Relaxed structures: Si3Ge

Films of Si3Ge with (010) faces were cut to different thicknesses. Hydrogen caps every broken bond. The in-plane lattice was held at the bulk's, and all atoms relaxed.

The (010) surface of Si3Ge (Cc), 6.7 Å film, hydrogen-capped, relaxed in PBEsol (GPAW):
24
Lattice="6.6899 0.0001 0 -0.0188 6.6869 0 0 0 20.3208" pbc="T T F"
H 5.952 1.784 6.445
H 2.637 1.479 6.546
H 4.04 4.869 6.51
H 0.711 5.223 6.513
Si 2.336 0.963 7.934
Ge 5.663 2.366 7.866
Si 4.322 4.326 7.89
Si 1.03 5.704 7.909
Si 4.31 0.978 9.217
Si 0.988 2.372 9.181
Si 2.343 4.276 9.165
Ge 5.695 5.729 9.211
Si 0.965 0.978 11.103
Si 4.333 2.372 11.139
Ge 2.35 5.729 11.11
Si 5.688 4.276 11.156
Si 5.681 0.963 12.387
Si 0.977 4.326 12.431
Si 4.375 5.704 12.412
Ge 2.318 2.366 12.455
H 5.981 1.479 13.775
H 0.695 4.869 13.811
H 4.056 5.223 13.808
H 2.607 1.784 13.876

The (010) surface of Si3Ge (Cc), 10.0 Å film, hydrogen-capped, relaxed in PBEsol (GPAW):
32
Lattice="6.6899 0.0001 0 -0.0188 6.6869 0 0 0 23.6659" pbc="T T F"
H 5.956 1.792 6.436
H 2.621 1.486 6.543
H 4.048 4.87 6.508
H 0.718 5.219 6.508
Si 2.33 0.964 7.931
Ge 5.664 2.364 7.862
Si 4.328 4.328 7.889
Si 1.033 5.7 7.905
Si 4.305 0.975 9.212
Si 0.983 2.371 9.189
Si 2.347 4.273 9.165
Ge 5.703 5.731 9.216
Si 0.965 1.01 11.138
Ge 2.338 5.706 11.131
Si 4.352 2.343 11.153
Si 5.677 4.313 11.189
Si 5.687 0.97 12.477
Ge 2.348 2.362 12.535
Si 0.956 4.354 12.528
Si 4.343 5.686 12.513
Ge 5.712 2.387 14.45
Si 2.356 0.93 14.501
Si 4.296 4.319 14.454
Si 0.974 5.714 14.477
Si 2.321 4.308 15.735
Si 4.337 0.984 15.776
Si 1.042 2.356 15.761
Ge 5.655 5.707 15.804
H 2.611 4.829 17.123
H 4.058 1.527 17.158
H 0.727 1.875 17.158
H 5.946 5.135 17.23

The (010) surface of Si3Ge (Cc), 13.4 Å film, hydrogen-capped, relaxed in PBEsol (GPAW):
40
Lattice="6.6899 0.0001 0 -0.0188 6.6869 0 0 0 27.0111" pbc="T T F"
H 5.952 1.789 6.433
H 2.618 1.49 6.539
H 4.054 4.874 6.504
H 0.717 5.218 6.504
Si 2.328 0.966 7.927
Ge 5.662 2.363 7.858
Si 4.33 4.329 7.886
Si 1.034 5.699 7.9
Si 4.302 0.973 9.211
Si 0.981 2.372 9.187
Si 2.349 4.272 9.161
Ge 5.706 5.733 9.216
Si 0.971 1.012 11.137
Si 4.356 2.34 11.15
Ge 2.339 5.703 11.126
Si 5.673 4.315 11.188
Si 5.693 0.967 12.478
Ge 2.36 2.365 12.544
Si 0.949 4.35 12.53
Si 4.337 5.686 12.52
Si 2.348 0.967 14.533
Ge 5.705 2.365 14.467
Si 4.294 4.35 14.481
Si 0.992 5.686 14.491
Si 2.328 4.315 15.823
Si 4.316 1.012 15.874
Si 1.011 2.34 15.862
Ge 5.684 5.703 15.885
Si 0.957 0.973 17.8
Si 4.326 2.373 17.824
Ge 2.361 5.733 17.795
Si 5.694 4.272 17.85
Si 5.673 0.966 19.084
Si 0.985 4.329 19.125
Si 4.379 5.699 19.111
Ge 2.317 2.363 19.153
H 5.963 1.49 20.472
H 0.709 4.874 20.507
H 4.062 5.218 20.507
H 2.608 1.789 20.578
